Relaxed structures: NbPd3

Shear strain was applied to NbPd3 between [001] and [110]. The strain is the decrease of the right angle between them, in hundredths of a radian. Only the atoms relaxed in the strained cells.

NbPd3 (I4/mmm), +1.2% shear strain between [001] and [110], relaxed in PBEsol (our DFT code):
{"group": "C2/m", "cell": {"a": 5.484, "b": 5.484, "c": 4.807, "beta": 124.09}, "sites": [["Nb", "2a", 0, 0, 0], ["Pd", "2b", 0, 0.5, 0], ["Pd", "4h", 0, 0.2498, 0.5]]}

NbPd3 (I4/mmm), +1.2% shear strain between [001] and [110], relaxed in r2SCAN (our DFT code):
{"group": "C2/m", "cell": {"a": 5.518, "b": 5.518, "c": 4.842, "beta": 124.04}, "sites": [["Nb", "2a", 0, 0, 0], ["Pd", "2b", 0, 0.5, 0], ["Pd", "4h", 0, 0.2498, 0.5]]}

NbPd3 (I4/mmm), +2.4% shear strain between [001] and [110], relaxed in PBEsol (our DFT code):
{"group": "C2/m", "cell": {"a": 5.485, "b": 5.484, "c": 4.78, "beta": 123.62}, "sites": [["Nb", "2a", 0, 0, 0], ["Pd", "2b", 0, 0.5, 0], ["Pd", "4h", 0, 0.2497, 0.5]]}

NbPd3 (I4/mmm), +2.4% shear strain between [001] and [110], relaxed in r2SCAN (our DFT code):
{"group": "C2/m", "cell": {"a": 5.518, "b": 5.518, "c": 4.815, "beta": 123.57}, "sites": [["Nb", "2a", 0, 0, 0], ["Pd", "2b", 0, 0.5, 0], ["Pd", "4h", 0, 0.2496, 0.5]]}

NbPd3 (I4/mmm), +3.6% shear strain between [001] and [110], relaxed in PBEsol (our DFT code):
{"group": "C2/m", "cell": {"a": 5.485, "b": 5.484, "c": 4.753, "beta": 123.15}, "sites": [["Nb", "2a", 0, 0, 0], ["Pd", "2b", 0, 0.5, 0], ["Pd", "4h", 0, 0.2495, 0.5]]}

NbPd3 (I4/mmm), +3.6% shear strain between [001] and [110], relaxed in PBE (VASP):
{"group": "C2/m", "cell": {"a": 5.558, "b": 5.557, "c": 4.817, "beta": 123.14}, "sites": [["Nb", "2a", 0, 0, 0], ["Pd", "2b", 0, 0.5, 0], ["Pd", "4h", 0, 0.2494, 0.5]]}

NbPd3 (I4/mmm), +3.6% shear strain between [001] and [110], relaxed in r2SCAN (our DFT code):
{"group": "C2/m", "cell": {"a": 5.518, "b": 5.518, "c": 4.788, "beta": 123.1}, "sites": [["Nb", "2a", 0, 0, 0], ["Pd", "2b", 0, 0.5, 0], ["Pd", "4h", 0, 0.2494, 0.5]]}
